Computed properties of Zr3GeO8 (P4/mmm)

Zr3GeO8 was derived from Zr3TiO8 (P4/mmm; itself made from ZrO2 by substitution) by replacing Ti by Ge.

The geometry is from r2SCAN (our DFT code, 500 eV cutoff) under symmetry constraints. Single-point runs followed with PBE (VASP). Values from LDA (our DFT code) and the machine-learned potential SevenNet-l3i5 follow a separate relaxation.

Computing times, on virtual CPUs of a shared Intel Xeon (Granite Rapids) server
Method | k-points | One run
r2SCAN (our DFT code) | 8×8×3 | 61 s on 1 CPU
r2SCAN (VASP) | 8×8×3 | not given
LDA (our DFT code) | 8×8×3 | 32 s on 1 CPU
PBE (VASP) | 8×8×3 | not given
r2SCAN (our DFT code, second run) | 8×8×3 | 20 s on 1 CPU
SevenNet-l3i5 | n/a | 1 s on 1 CPU
One run is the wall time to compute the 12-atom cell from scratch, at fixed geometry with those k-points, plus any analysis of its bands, orbitals and charges, which differs between methods.

A machine-learned potential finds that this structure, once disturbed, distorts and gains at least 223 meV per atom.

{"space_group": "P4/mmm (No. 123)", "abc_angstrom": [3.55, 3.55, 10.06], "angles": [90, 90, 90], "sites": [["O", "4i", 0, 0.5, 0.1179], ["O", "4i", 0, 0.5, 0.3729], ["Ge", "1a", 0, 0, 0], ["Zr", "2h", 0.5, 0.5, 0.2459], ["Zr", "1b", 0, 0, 0.5]]}

Band gap (eV): r2SCAN gives 0.48, LDA gives 0.12, PBE gives 0.12
Formation energy (eV/atom): r2SCAN gives −2.965, LDA gives −3.125, SevenNet-l3i5 gives −2.676
Volume per atom (Å³): r2SCAN gives 10.56, LDA gives 10.23, SevenNet-l3i5 gives 10.93
Highest phonon at Γ (cm⁻¹): LDA gives 693, SevenNet-l3i5 gives 669

In r2SCAN the gap is indirect; the valence edge is mainly O p; the conduction edge is mainly Ge s and O p. The force field rigid-ion Morse disagrees on the highest TO phonon at Γ, giving 935 cm⁻¹.

At 0 K, LDA finds it unstable, with imaginary vibration at the zone centre (down to 366i cm⁻¹).